Relaxed structures: NbMo3S3Se2Te3

A uniaxial stress strained NbMo3S3Se2Te3 along [100]. Positive strain is tensile. Indices refer to the conventional cell of the ordered crystal (Pm). The atoms and the rest of the lattice relaxed, so that the only stress is the imposed one.

NbMo3S3Se2Te3 (Pm), +0.75% uniaxial strain along [100], relaxed in PBE+D3(BJ) (GPAW):
{"group": "Pm", "cell": {"a": 5.814, "b": 3.266, "c": 13.133, "beta": 92.97}, "sites": [["Mo", "1a", 0.0339, 0, 0.2501], ["Mo", "1b", 0.5212, 0.5, 0.249], ["Mo", "1b", 0.8199, 0.5, 0.7498], ["Nb", "1a", 0.2876, 0, 0.7493], ["S", "1a", 0.3728, 0, 0.3626], ["S", "1a", 0.9549, 0, 0.6323], ["S", "1a", 0.9838, 0, 0.869], ["Se", "1a", 0.3425, 0, 0.12], ["Se", "1b", 0.8453, 0.5, 0.1256], ["Te", "1b", 0.4645, 0.5, 0.5994], ["Te", "1b", 0.4988, 0.5, 0.8977], ["Te", "1b", 0.8748, 0.5, 0.395]]}

NbMo3S3Se2Te3 (Pm), +1.5% uniaxial strain along [100], relaxed in PBE+D3(BJ) (GPAW):
{"group": "Pm", "cell": {"a": 5.857, "b": 3.261, "c": 13.12, "beta": 92.89}, "sites": [["Mo", "1a", 0.0334, 0, 0.25], ["Mo", "1b", 0.5199, 0.5, 0.2489], ["Mo", "1b", 0.8216, 0.5, 0.7499], ["Nb", "1a", 0.2871, 0, 0.7495], ["S", "1a", 0.3708, 0, 0.3624], ["S", "1a", 0.9567, 0, 0.6322], ["S", "1a", 0.9846, 0, 0.8692], ["Se", "1a", 0.3416, 0, 0.1199], ["Se", "1b", 0.8444, 0.5, 0.1258], ["Te", "1b", 0.4668, 0.5, 0.6], ["Te", "1b", 0.5001, 0.5, 0.8975], ["Te", "1b", 0.8729, 0.5, 0.3946]]}

NbMo3S3Se2Te3 (Pm), +2.25% uniaxial strain along [100], relaxed in PBE+D3(BJ) (GPAW):
{"group": "Pm", "cell": {"a": 5.898, "b": 3.256, "c": 13.102, "beta": 92.82}, "sites": [["Mo", "1a", 0.0329, 0, 0.2499], ["Mo", "1b", 0.5185, 0.5, 0.2489], ["Mo", "1b", 0.8235, 0.5, 0.75], ["Nb", "1a", 0.2867, 0, 0.7496], ["S", "1a", 0.3689, 0, 0.3624], ["S", "1a", 0.9585, 0, 0.6321], ["S", "1a", 0.9855, 0, 0.8695], ["Se", "1a", 0.3407, 0, 0.1199], ["Se", "1b", 0.8433, 0.5, 0.1259], ["Te", "1b", 0.4692, 0.5, 0.6004], ["Te", "1b", 0.5015, 0.5, 0.8973], ["Te", "1b", 0.8709, 0.5, 0.3943]]}

NbMo3S3Se2Te3 (Pm), +2.25% uniaxial strain along [100], other dimensions held, relaxed in PBE+D3(BJ) (GPAW):
{"group": "Pm", "cell": {"a": 5.906, "b": 3.271, "c": 13.149, "beta": 93.09}, "sites": [["Mo", "1a", 0.0339, 0, 0.25], ["Mo", "1b", 0.5192, 0.5, 0.2489], ["Mo", "1b", 0.8227, 0.5, 0.7499], ["Nb", "1a", 0.2859, 0, 0.7495], ["S", "1a", 0.3712, 0, 0.3619], ["S", "1a", 0.9561, 0, 0.6326], ["S", "1a", 0.9857, 0, 0.8688], ["Se", "1a", 0.3406, 0, 0.1204], ["Se", "1b", 0.8432, 0.5, 0.1267], ["Te", "1b", 0.4667, 0.5, 0.6011], ["Te", "1b", 0.5015, 0.5, 0.8964], ["Te", "1b", 0.8731, 0.5, 0.3937]]}
